Ti2IrAg (P4/mmm)

This crystal was built from Sc2IrAg (P4/mmm) by replacing Sc by Ti.

Structure relaxed by r2SCAN in our DFT code. Relaxed separately: the hybrid HSE06 (our DFT code), PBEsol (our DFT code) and the hybrid HISS+SOC (our DFT code).

Computing times, on virtual CPUs of a shared AMD EPYC server
Method | k-points | One run
r2SCAN (our DFT code) | 8×8×12 | 34 s on 1 CPU
r2SCAN (VASP) | 8×8×12 | not given
PBEsol (our DFT code) | 8×8×12 | 24 s on 1 CPU
r2SCAN+D3(BJ)+SOC (our DFT code) | 8×8×12 | 62 s on 1 CPU
rMS-RPBEl (VASP) | 8×8×12 | not given
HSE06 (our DFT code) | 7×7×10 | 32 s on 4 CPUs
HISS+SOC (our DFT code) | 7×7×10 | 1.8 min on 12 CPUs
PBEsol+DMFT (w2dynamics) | 18×12×12 | not given
One run is the wall time to compute the 4-atom cell from scratch, at fixed geometry with those k-points, plus any analysis of its bands, orbitals and charges, which differs between methods. DMFT's k-points and times are for primitive cells, which can have fewer atoms, and one run covers its bands and all the iterations of its loop.

A machine-learned potential finds that this structure, once disturbed, distorts and gains at least 19 meV per atom. The Fermi velocity is from interpolated bands, which at times puts it 10 to 20% too low. HSE06 tends to make a metal's bands too wide and its moments too large, so a GGA is often nearer to measurement. HISS+SOC tends to make a metal's bands too wide and its moments too large, so a GGA is often nearer to measurement. HISS is a doubly range-separated hybrid on PBE, with exact exchange only at middle range. The density of states is a broadened average over interpolated bands, and can be 20% or more from the value at the Fermi level itself.

The crystal is tetragonal (P4/mmm). Its primitive cell in extended XYZ format, in Å:
4
Lattice="4.5985 0 0 0 4.5985 0 0 0 2.9922" pbc="T T T"
Ti 0 2.299 1.496
Ti 2.299 0 1.496
Ag 2.299 2.299 0
Ir 0 0 0

Property | r2SCAN | HSE06 | PBEsol | HISS+SOC
Formation energy (eV/atom) | −0.384 | −0.402 | −0.360 | n/a
Volume per atom (Å³) | 15.82 | 15.77 | 15.48 | 15.67
Bulk modulus (GPa) | n/a | 187 | n/a | n/a
Density of states at E_F (states/eV per atom) | 0.86 | 0.50 | 0.99 | 0.36
Shear modulus (GPa) | n/a | 68 | n/a | n/a
Debye temperature from elasticity (K) | n/a | 341 | n/a | n/a
Highest phonon at Γ (cm⁻¹) | 287 | 302 | 284 | n/a
Mean Fermi velocity (10⁵ m/s) | 3.0 | 3.0 | 3.0 | 2.9

It has no band gap in r2SCAN, and the states at the Fermi level are mainly Ti d. It has none in HSE06 or HISS+SOC either. Dynamical mean-field theory (PBEsol+DMFT in w2dynamics; U = 3.7 eV and J = 0.57 eV on Ti d) describes the paramagnet at 600 K. Such results depend on U and J. The paramagnet is a Fermi liquid. It has a mass enhancement of 1.2 and no large unscreened d moment.

At 0 K, r2SCAN finds it unstable, with imaginary vibration at the zone centre (down to 81i cm⁻¹).